Relaxed structures: Ga7N2P2As3

Biaxial strain was applied to Ga7N2P2As3 in the (0001) plane. Positive strain is tensile. Indices refer to the conventional cell of the ordered crystal (R3m). The atoms and the rest of the lattice relaxed, so that the only stress is the imposed one.

Ga7N2P2As3 (R3m), relaxed in SCAN+rVV10 (VASP):
{"group": "R3m", "cell": {"a": 3.739, "c": 64.314}, "sites": [["As", "3a", 0, 0, 0.1044], ["As", "3a", 0, 0, 0.5394], ["As", "3a", 0, 0, 0.6799], ["Ga", "3a", 0, 0, 0.142], ["Ga", "3a", 0, 0, 0.2823], ["Ga", "3a", 0, 0, 0.4226], ["Ga", "3a", 0, 0, 0.5773], ["Ga", "3a", 0, 0, 0.7176], ["Ga", "3a", 0, 0, 0.858], ["Ga", "3a", 0, 0, 0.9984], ["N", "3a", 0, 0, 0.2519], ["N", "3a", 0, 0, 0.3923], ["P", "3a", 0, 0, 0.8216], ["P", "3a", 0, 0, 0.9622]]}

Ga7N2P2As3 (R3m), relaxed in HSE06 (our DFT code):
{"group": "R3m", "cell": {"a": 3.756, "c": 64.488}, "sites": [["As", "3a", 0, 0, 0.3202], ["As", "3a", 0, 0, 0.4606], ["As", "3a", 0, 0, 0.8956], ["Ga", "3a", 0, 0, 0.0015], ["Ga", "3a", 0, 0, 0.1418], ["Ga", "3a", 0, 0, 0.2825], ["Ga", "3a", 0, 0, 0.4227], ["Ga", "3a", 0, 0, 0.5776], ["Ga", "3a", 0, 0, 0.7178], ["Ga", "3a", 0, 0, 0.8579], ["N", "3a", 0, 0, 0.6077], ["N", "3a", 0, 0, 0.748], ["P", "3a", 0, 0, 0.0378], ["P", "3a", 0, 0, 0.1783]]}

Ga7N2P2As3 (R3m), -0.75% biaxial strain in the (0001) plane, relaxed in r2SCAN (our DFT code):
{"group": "R3m", "cell": {"a": 3.723, "c": 64.577}, "sites": [["As", "3a", 0, 0, 0.3201], ["As", "3a", 0, 0, 0.4605], ["As", "3a", 0, 0, 0.8955], ["Ga", "3a", 0, 0, 0.0016], ["Ga", "3a", 0, 0, 0.1419], ["Ga", "3a", 0, 0, 0.2825], ["Ga", "3a", 0, 0, 0.4227], ["Ga", "3a", 0, 0, 0.5776], ["Ga", "3a", 0, 0, 0.7178], ["Ga", "3a", 0, 0, 0.858], ["N", "3a", 0, 0, 0.6077], ["N", "3a", 0, 0, 0.7481], ["P", "3a", 0, 0, 0.0377], ["P", "3a", 0, 0, 0.1782]]}

Ga7N2P2As3 (R3m), -0.75% biaxial strain in the (0001) plane, relaxed in PBEsol (our DFT code):
{"group": "R3m", "cell": {"a": 3.709, "c": 64.727}, "sites": [["As", "3a", 0, 0, 0.1046], ["As", "3a", 0, 0, 0.5396], ["As", "3a", 0, 0, 0.6801], ["Ga", "3a", 0, 0, 0.142], ["Ga", "3a", 0, 0, 0.282], ["Ga", "3a", 0, 0, 0.4223], ["Ga", "3a", 0, 0, 0.5774], ["Ga", "3a", 0, 0, 0.7179], ["Ga", "3a", 0, 0, 0.8579], ["Ga", "3a", 0, 0, 0.9981], ["N", "3a", 0, 0, 0.2518], ["N", "3a", 0, 0, 0.3923], ["P", "3a", 0, 0, 0.8218], ["P", "3a", 0, 0, 0.9622]]}

Ga7N2P2As3 (R3m), -0.75% biaxial strain in the (0001) plane, relaxed in HSE06 (our DFT code):
{"group": "R3m", "cell": {"a": 3.728, "c": 64.683}, "sites": [["As", "3a", 0, 0, 0.3201], ["As", "3a", 0, 0, 0.4605], ["As", "3a", 0, 0, 0.8956], ["Ga", "3a", 0, 0, 0.0016], ["Ga", "3a", 0, 0, 0.1419], ["Ga", "3a", 0, 0, 0.2825], ["Ga", "3a", 0, 0, 0.4227], ["Ga", "3a", 0, 0, 0.5777], ["Ga", "3a", 0, 0, 0.7178], ["Ga", "3a", 0, 0, 0.858], ["N", "3a", 0, 0, 0.6077], ["N", "3a", 0, 0, 0.748], ["P", "3a", 0, 0, 0.0378], ["P", "3a", 0, 0, 0.1782]]}

Ga7N2P2As3 (R3m), +0.75% biaxial strain in the (0001) plane, relaxed in r2SCAN (our DFT code):
{"group": "R3m", "cell": {"a": 3.779, "c": 64.136}, "sites": [["As", "3a", 0, 0, 0.1043], ["As", "3a", 0, 0, 0.5392], ["As", "3a", 0, 0, 0.6797], ["Ga", "3a", 0, 0, 0.1422], ["Ga", "3a", 0, 0, 0.2824], ["Ga", "3a", 0, 0, 0.4226], ["Ga", "3a", 0, 0, 0.5773], ["Ga", "3a", 0, 0, 0.7176], ["Ga", "3a", 0, 0, 0.8582], ["Ga", "3a", 0, 0, 0.9986], ["N", "3a", 0, 0, 0.2519], ["N", "3a", 0, 0, 0.3923], ["P", "3a", 0, 0, 0.8216], ["P", "3a", 0, 0, 0.9621]]}

Ga7N2P2As3 (R3m), +0.75% biaxial strain in the (0001) plane, relaxed in PBEsol (our DFT code):
{"group": "R3m", "cell": {"a": 3.765, "c": 64.229}, "sites": [["As", "3a", 0, 0, 0.3202], ["As", "3a", 0, 0, 0.4606], ["As", "3a", 0, 0, 0.8956], ["Ga", "3a", 0, 0, 0.0017], ["Ga", "3a", 0, 0, 0.1419], ["Ga", "3a", 0, 0, 0.2822], ["Ga", "3a", 0, 0, 0.4226], ["Ga", "3a", 0, 0, 0.5775], ["Ga", "3a", 0, 0, 0.7178], ["Ga", "3a", 0, 0, 0.8578], ["N", "3a", 0, 0, 0.6078], ["N", "3a", 0, 0, 0.7482], ["P", "3a", 0, 0, 0.0379], ["P", "3a", 0, 0, 0.1783]]}

Ga7N2P2As3 (R3m), +0.75% biaxial strain in the (0001) plane, relaxed in HSE06 (our DFT code):
{"group": "R3m", "cell": {"a": 3.784, "c": 64.252}, "sites": [["As", "3a", 0, 0, 0.1043], ["As", "3a", 0, 0, 0.5393], ["As", "3a", 0, 0, 0.6796], ["Ga", "3a", 0, 0, 0.1422], ["Ga", "3a", 0, 0, 0.2823], ["Ga", "3a", 0, 0, 0.4225], ["Ga", "3a", 0, 0, 0.5773], ["Ga", "3a", 0, 0, 0.7175], ["Ga", "3a", 0, 0, 0.8583], ["Ga", "3a", 0, 0, 0.9986], ["N", "3a", 0, 0, 0.252], ["N", "3a", 0, 0, 0.3923], ["P", "3a", 0, 0, 0.8217], ["P", "3a", 0, 0, 0.9621]]}

Ga7N2P2As3 (R3m), +1.5% biaxial strain in the (0001) plane, relaxed in r2SCAN (our DFT code):
{"group": "R3m", "cell": {"a": 3.807, "c": 63.917}, "sites": [["As", "3a", 0, 0, 0.1042], ["As", "3a", 0, 0, 0.5391], ["As", "3a", 0, 0, 0.6795], ["Ga", "3a", 0, 0, 0.1423], ["Ga", "3a", 0, 0, 0.2824], ["Ga", "3a", 0, 0, 0.4227], ["Ga", "3a", 0, 0, 0.5773], ["Ga", "3a", 0, 0, 0.7176], ["Ga", "3a", 0, 0, 0.8583], ["Ga", "3a", 0, 0, 0.9987], ["N", "3a", 0, 0, 0.2519], ["N", "3a", 0, 0, 0.3923], ["P", "3a", 0, 0, 0.8216], ["P", "3a", 0, 0, 0.9621]]}

Ga7N2P2As3 (R3m), +1.5% biaxial strain in the (0001) plane, relaxed in PBEsol (our DFT code):
{"group": "R3m", "cell": {"a": 3.793, "c": 63.956}, "sites": [["As", "3a", 0, 0, 0.3204], ["As", "3a", 0, 0, 0.4608], ["As", "3a", 0, 0, 0.8957], ["Ga", "3a", 0, 0, 0.0015], ["Ga", "3a", 0, 0, 0.1417], ["Ga", "3a", 0, 0, 0.2823], ["Ga", "3a", 0, 0, 0.4226], ["Ga", "3a", 0, 0, 0.5774], ["Ga", "3a", 0, 0, 0.7177], ["Ga", "3a", 0, 0, 0.8577], ["N", "3a", 0, 0, 0.6078], ["N", "3a", 0, 0, 0.7482], ["P", "3a", 0, 0, 0.038], ["P", "3a", 0, 0, 0.1784]]}

Ga7N2P2As3 (R3m), +1.5% biaxial strain in the (0001) plane, relaxed in SCAN+rVV10 (VASP):
{"group": "R3m", "cell": {"a": 3.796, "c": 63.858}, "sites": [["As", "3a", 0, 0, 0.3203], ["As", "3a", 0, 0, 0.461], ["As", "3a", 0, 0, 0.8956], ["Ga", "3a", 0, 0, 0.0014], ["Ga", "3a", 0, 0, 0.1419], ["Ga", "3a", 0, 0, 0.2821], ["Ga", "3a", 0, 0, 0.4229], ["Ga", "3a", 0, 0, 0.5771], ["Ga", "3a", 0, 0, 0.7177], ["Ga", "3a", 0, 0, 0.8576], ["N", "3a", 0, 0, 0.6075], ["N", "3a", 0, 0, 0.7483], ["P", "3a", 0, 0, 0.0381], ["P", "3a", 0, 0, 0.1785]]}

Ga7N2P2As3 (R3m), +1.5% biaxial strain in the (0001) plane, relaxed in HSE06 (our DFT code):
{"group": "R3m", "cell": {"a": 3.812, "c": 64.029}, "sites": [["As", "3a", 0, 0, 0.3204], ["As", "3a", 0, 0, 0.4608], ["As", "3a", 0, 0, 0.8958], ["Ga", "3a", 0, 0, 0.0013], ["Ga", "3a", 0, 0, 0.1416], ["Ga", "3a", 0, 0, 0.2824], ["Ga", "3a", 0, 0, 0.4227], ["Ga", "3a", 0, 0, 0.5773], ["Ga", "3a", 0, 0, 0.7176], ["Ga", "3a", 0, 0, 0.8577], ["N", "3a", 0, 0, 0.6077], ["N", "3a", 0, 0, 0.7481], ["P", "3a", 0, 0, 0.038], ["P", "3a", 0, 0, 0.1784]]}

Ga7N2P2As3 (R3m), +1.5% biaxial strain in the (0001) plane, other dimensions held, relaxed in r2SCAN (our DFT code):
{"group": "R3m", "cell": {"a": 3.807, "c": 64.35}, "sites": [["As", "3a", 0, 0, 0.1042], ["As", "3a", 0, 0, 0.5392], ["As", "3a", 0, 0, 0.6796], ["Ga", "3a", 0, 0, 0.1422], ["Ga", "3a", 0, 0, 0.2824], ["Ga", "3a", 0, 0, 0.4226], ["Ga", "3a", 0, 0, 0.5772], ["Ga", "3a", 0, 0, 0.7175], ["Ga", "3a", 0, 0, 0.8583], ["Ga", "3a", 0, 0, 0.9986], ["N", "3a", 0, 0, 0.252], ["N", "3a", 0, 0, 0.3924], ["P", "3a", 0, 0, 0.8216], ["P", "3a", 0, 0, 0.9621]]}

Ga7N2P2As3 (R3m), +1.5% biaxial strain in the (0001) plane, other dimensions held, relaxed in PBEsol (our DFT code):
{"group": "R3m", "cell": {"a": 3.793, "c": 64.481}, "sites": [["As", "3a", 0, 0, 0.3203], ["As", "3a", 0, 0, 0.4607], ["As", "3a", 0, 0, 0.8956], ["Ga", "3a", 0, 0, 0.0016], ["Ga", "3a", 0, 0, 0.1418], ["Ga", "3a", 0, 0, 0.2822], ["Ga", "3a", 0, 0, 0.4226], ["Ga", "3a", 0, 0, 0.5775], ["Ga", "3a", 0, 0, 0.7178], ["Ga", "3a", 0, 0, 0.8577], ["N", "3a", 0, 0, 0.6077], ["N", "3a", 0, 0, 0.7481], ["P", "3a", 0, 0, 0.038], ["P", "3a", 0, 0, 0.1784]]}

Ga7N2P2As3 (R3m), +1.5% biaxial strain in the (0001) plane, other dimensions held, relaxed in HSE06 (our DFT code):
{"group": "R3m", "cell": {"a": 3.812, "c": 64.486}, "sites": [["As", "3a", 0, 0, 0.3204], ["As", "3a", 0, 0, 0.4608], ["As", "3a", 0, 0, 0.8958], ["Ga", "3a", 0, 0, 0.0014], ["Ga", "3a", 0, 0, 0.1417], ["Ga", "3a", 0, 0, 0.2825], ["Ga", "3a", 0, 0, 0.4227], ["Ga", "3a", 0, 0, 0.5775], ["Ga", "3a", 0, 0, 0.7176], ["Ga", "3a", 0, 0, 0.8578], ["N", "3a", 0, 0, 0.6076], ["N", "3a", 0, 0, 0.748], ["P", "3a", 0, 0, 0.0379], ["P", "3a", 0, 0, 0.1784]]}
